Relaxed structures: In2GaAlN4

One point defect at a time was put into In2GaAlN4: Ga vacancy; In-on-Ga antisite; H interstitial. The perfect cell has 32 atoms. Its lattice was held, and the atoms relaxed.

A neutral Ga vacancy in In2GaAlN4 (Pm), 32-atom cell, spin-polarized, relaxed in PBE:
31
Lattice="-5.4651 0 5.8619 5.4718 0 5.8682 5.4685 6.7007 0.0032" pbc="T T T"
N 0.778 1.67 0.774
In 5.485 6.687 1.89
N 3.374 3.096 1.973
In -2.736 0.005 3.97
In 2.722 0.005 4.007
In 2.733 3.345 3.973
N 6.003 3.354 4.04
N 6.003 6.697 4.04
N 0.553 3.334 4.057
Al 0.006 1.664 4.908
Al 5.474 1.686 4.912
Al 0.051 5.025 4.901
Al 5.459 5.025 4.865
N -1.889 1.668 5.034
N 3.579 1.682 5.037
N 3.556 5.025 5.011
N 0.781 1.681 6.639
N 0.794 5.025 6.645
N 5.986 5.025 6.66
Ga -2.739 1.619 6.789
Ga 2.73 1.732 6.792
Ga 2.766 5.025 6.812
N 3.293 3.373 7.75
N 3.293 6.677 7.75
In 0.032 0.03 7.8
N 3.377 0.255 7.838
In 5.501 3.321 7.803
In 0.02 3.364 7.752
N 0.556 0.016 9.922
In 2.726 3.346 9.872
N 3.659 5.025 10.715

A neutral In-on-Ga antisite in In2GaAlN4 (Pm), 32-atom cell, relaxed in PBE:
32
Lattice="-5.4651 0 5.8619 5.4718 0 5.8682 5.4685 6.7007 0.0032" pbc="T T T"
N 0.783 1.69 0.788
In 0.058 0.017 1.927
N 3.36 3.213 1.94
In 2.736 0.017 3.94
In -2.725 0.031 3.987
N 0.555 3.334 4.049
In 2.743 3.319 3.99
N 6.011 3.355 4.07
N 6.011 6.696 4.07
Al 0.013 1.673 4.922
Al 5.482 1.677 4.925
Al 0.036 5.025 4.879
Al 5.44 5.025 4.912
N -1.881 1.696 5.039
N 3.587 1.654 5.042
N 3.544 5.025 5.002
N 0.754 5.025 6.645
N 0.786 1.66 6.653
N 6.093 5.025 6.676
Ga -2.725 1.654 6.799
Ga 2.743 1.696 6.802
Ga 2.729 5.025 6.786
In 8.226 5.025 6.818
N 3.266 3.364 7.71
N 3.266 6.687 7.71
In -0.023 0.021 7.796
N 3.363 0.137 7.805
In 0.061 3.333 7.792
In 5.445 3.33 7.799
In 2.739 3.334 9.806
N 0.558 0.016 9.914
N 3.632 5.025 10.733

A neutral H interstitial in In2GaAlN4 (Pm), 32-atom cell, relaxed in PBE:
33
Lattice="-5.4651 0 5.8619 5.4718 0 5.8682 5.4685 6.7007 0.0032" pbc="T T T"
N 0.762 1.706 0.808
In 0.029 0.001 1.911
N 3.275 3.384 1.863
In -2.718 0.038 3.965
In 2.703 0.048 3.993
N 0.526 3.409 4.043
In 2.729 3.389 3.973
N 0.506 0.043 4.056
N 6.011 3.39 4.095
Al -0.042 1.751 4.812
Al 5.484 1.716 4.942
Al -0.009 5.043 4.95
Al 5.451 5.075 4.936
N -1.906 1.726 5.028
N 3.593 1.72 5.017
N 3.562 5.06 5.039
H 1.038 0.594 6.268
N 0.867 1.591 6.527
N 0.757 4.969 6.681
N 6.228 5.139 6.68
Ga -2.746 1.715 6.798
Ga 2.871 1.747 6.821
Ga 2.719 5.043 6.802
Ga 8.207 5.08 6.82
N -2.248 0.031 7.737
N 3.309 0.049 7.736
N 3.308 3.405 7.747
In -0.016 3.342 7.843
In 5.505 3.405 7.774
In 5.358 6.667 7.964
In 2.737 3.407 9.843
N 0.559 0.027 10.004
N 3.568 5.077 10.905
